Crystal record: CrPO4 (Cmcm)

The starting structure is Materials Project mp-18906.

Method
VASP relaxed the atoms and the lattice in PBE+U, with PBE PAW potentials (O, P, Cr_pv), a 520 eV cutoff, Gaussian smearing of 0.05 eV, U = 3.7 eV on Cr d and 4×4×3 k-points along the computed cell's own vectors. r2SCAN was run once at that geometry, with no U, from the same starting spins. Its potential for Cr has the 3p shell in the core. The spins are collinear and spin–orbit coupling is left out, so no moment has an orbital part. An atom's moment is the part within a sphere round it, so the atoms' moments needn't add up to the cell's. In a test, such moments on V to Ni lay typically 0.2 to 0.4 μB from measured ordered moments. In a test, a search of spin orders like the one below ended with antiparallel spins for three in four known antiferromagnets, and with parallel ones for seven in eight ferromagnets.

Computing times, on virtual CPUs of a shared server
Method | k-points | Work | Runs | Total CPU time
PBE+U (VASP) | 4×4×3 | 1 cell of 24 atoms, relaxed | 8 | 2.5 h
r2SCAN (VASP) | 4×4×3 | 1 cell of 24 atoms, fixed geometry | 1 | 53 min
A total includes any relaxation, mostly from another method's geometry, and further runs for band edges, spin states, other properties or references, whose cells and meshes can differ.

The PBE+U formation energy is against the pure elements, each relaxed by the same method but with no U on Cr. It includes the fitted corrections of Wang et al. (2021) that the Materials Project uses: −0.687 eV for each O and −1.999 eV for each Cr. In a test on known compounds, such values lay typically 0.05 eV per atom from measured enthalpies, and over 0.18 in one case of ten. It doesn't show whether the crystal is stable against other compounds.

Results
Net spin moment of the 24-atom cell: PBE+U gives 0.00 μB, r2SCAN gives 0.00 μB
Formation energy: PBE+U gives −2.583 eV/atom
Volume: PBE+U gives 10.86 Å³ per atom

In PBE+U the state given has antiparallel spins that cancel, and a gap at the computed k-points. Its spins started with sizes of 4 μB on Cr. The cell was doubled to hold this order. The crystal was first relaxed from a start with parallel spins, and two other patterns of signs were then tried at that geometry. The lower lay 3 meV per atom of Cr below the first state, so it was relaxed in its turn and is the one given. The first had parallel spins, with a net moment of 12.00 μB for this cell. So small a difference leaves the true order open. The relaxation kept the symmetry of the atoms and their starting spins. Any distortions of under 0.02 Å were then averaged out.

Structure
The crystal is orthorhombic (Cmcm). Its 24-atom cell in JSON:
{"lattice_angstrom": [[5.2307, 0.0, 0.0], [0.0, 0.0, 6.2971], [0.0, -7.9155, 0.0]], "species": ["O", "O", "O", "O", "O", "O", "O", "O", "O", "O", "O", "O", "O", "O", "O", "O", "P", "P", "P", "P", "Cr", "Cr", "Cr", "Cr"], "fractional": [[0.2547, 0.25, 0.9671], [0.7453, 0.75, 0.0329], [0.2547, 0.75, 0.0329], [0.7453, 0.25, 0.9671], [0.5, 0.4538, 0.7454], [0.5, 0.9538, 0.2546], [0.5, 0.5462, 0.2546], [0.5, 0.0462, 0.7454], [0.7547, 0.25, 0.4671], [0.2453, 0.75, 0.5329], [0.7547, 0.75, 0.5329], [0.2453, 0.25, 0.4671], [0.0, 0.4538, 0.2454], [0.0, 0.9538, 0.7546], [0.0, 0.5462, 0.7546], [0.0, 0.0462, 0.2454], [0.5, 0.75, 0.1523], [0.5, 0.25, 0.8477], [0.0, 0.75, 0.6523], [0.0, 0.25, 0.3477], [0.0, 0.0, 0.0], [0.0, 0.5, 0.0], [0.5, 0.0, 0.5], [0.5, 0.5, 0.5]]}

Spin moments in μB, in the same order of atoms:
PBE+U: 0.00 0.00 0.00 0.00 0.00 0.00 0.00 0.00 0.00 0.00 0.00 0.00 0.00 0.00 0.00 0.00 0.00 0.00 0.00 0.00 2.93 −2.93 −2.93 2.93
r2SCAN: 0.00 0.00 0.00 0.00 0.01 −0.01 0.01 −0.01 0.00 0.00 0.00 0.00 −0.01 0.01 −0.01 0.01 0.00 0.00 0.00 0.00 2.87 −2.87 −2.87 2.87

Experiment
The measured lattice constant a is 5.165 Å (quoted by Wikipedia contributors, n.d.), while PBE+U gives 5.231 Å. The measured lattice constant c is 6.131 Å (quoted by Wikipedia contributors, n.d.), while PBE+U gives 6.297 Å. The measured lattice constant b is 7.75 Å (quoted by Wikipedia contributors, n.d.), while PBE+U gives 7.916 Å. The measured ordered moment of Cr is 2.55 μB at 5 K (Attfield et al., 1985; it includes the orbital moment), while PBE+U gives 2.93 μB.